Relaxed structures: Zr2IrCo3

In Zr2IrCo3, every Co atom was replaced by Ni, Ru or Rh. Each began in the structure of Zr2IrCo3, and the atoms and the lattice relaxed within its symmetry.

Zr2IrNi3 (R-3m), relaxed in PBEsol (GPAW):
{"group": "R-3m", "cell": {"a": 4.868, "c": 12.493}, "sites": [["Ir", "3a", 0, 0, 0], ["Ni", "9d", 0, 0.5, 0.5], ["Zr", "6c", 0, 0, 0.3769]]}

Zr2IrRu3 (R-3m), relaxed in PBEsol (GPAW):
{"group": "R-3m", "cell": {"a": 5.111, "c": 12.85}, "sites": [["Ir", "3a", 0, 0, 0], ["Ru", "9d", 0, 0.5, 0.5], ["Zr", "6c", 0, 0, 0.3762]]}

Zr2IrRh3 (R-3m), unstable to distortion according to a learned potential, relaxed in PBEsol (GPAW):
{"group": "R-3m", "cell": {"a": 5.145, "c": 12.74}, "sites": [["Ir", "3a", 0, 0, 0], ["Rh", "9d", 0, 0.5, 0.5], ["Zr", "6c", 0, 0, 0.3746]]}

Zr2IrRu3 (R-3m), held on the lattice of Zr2IrCo3, relaxed in r2SCAN (VASP):
{"group": "R-3m", "cell": {"a": 4.887, "c": 12.392}, "sites": [["Ir", "3a", 0, 0, 0], ["Ru", "9d", 0, 0.5, 0.5], ["Zr", "6c", 0, 0, 0.376]]}

Zr2IrRu3 (R-3m), held on the lattice of Zr2IrCo3, relaxed in PBEsol (GPAW):
{"group": "R-3m", "cell": {"a": 4.866, "c": 12.304}, "sites": [["Ir", "3a", 0, 0, 0], ["Ru", "9d", 0, 0.5, 0.5], ["Zr", "6c", 0, 0, 0.3757]]}
